Computed properties of ZrCu2Ge (P63/mmc)

This crystal was derived from ZrCu2Sn (P63/mmc) by replacing Sn by Ge.

The geometry is from r2SCAN (our DFT code, 500 eV cutoff) under symmetry constraints. Values from PBEsol (our DFT code) and the machine-learned potential MACE-MPA-0 follow a separate relaxation.

Computing times, on virtual CPUs of a shared AMD EPYC server
Method | k-points | One run
r2SCAN (our DFT code) | 10×10×4 | 42 s on 1 CPU
PBEsol (our DFT code) | 10×10×4 | 28 s on 1 CPU
MS0 (VASP) | 10×10×4 | not given
r2SCAN+SOC (our DFT code) | 10×10×4 | 2.8 min on 6 CPUs
HSE06 (our DFT code) | 8×8×3 | 36 s on 4 CPUs
MACE-MPA-0 | n/a | under 1 s on 1 CPU
One run is the wall time to compute the 8-atom cell from scratch, at fixed geometry with those k-points, plus any analysis of its bands, orbitals and charges, which differs between methods.

The resistivity is only the part that phonons cause in a perfect, ordered crystal, by the Boltzmann equation with harmonic phonons and no thermal expansion. In tests, half of 74 compounds measured 1.1 to 2 times r2SCAN's value, or 1.2 to 2.1 times PBEsol's, in part from their defects. A quarter measured more, carbides often several times as much, and a few about a third less than was computed. The mean over directions is the inverse of the mean conductivity, and is near a polycrystal's value. The density of states is a broadened average over interpolated bands, and can be 20% or more from the value at the Fermi level itself.

The crystal is hexagonal (P63/mmc). Its primitive cell in extended XYZ format, in Å:
8
Lattice="4.0984 0 0 -2.0492 3.5493 0 0 0 8.3201" pbc="T T T"
Cu 0 2.366 4.938
Cu 2.049 1.183 3.382
Cu 2.049 1.183 0.778
Cu 0 2.366 7.542
Zr 0 2.366 2.08
Zr 2.049 1.183 6.24
Ge 0 0 0
Ge 0 0 4.16

Property | r2SCAN | PBEsol | MACE-MPA-0
Formation energy (eV/atom) | −0.353 | −0.370 | −0.302
Volume per atom (Å³) | 15.13 | 14.85 | 15.41
Resistivity from phonons at 300 K (mean over directions), in μΩ cm | 29.0 | 35.9 | n/a
Bulk modulus (GPa) | n/a | 147 | 140
Density of states at E_F (states/eV per atom) | 0.13 | 0.17 | n/a

It has no band gap in r2SCAN. It has none in HSE06 either.

At 0 K, r2SCAN finds no imaginary vibration in a supercell of 256 atoms, though MACE-MPA-0 finds a vibration that is very soft or unstable.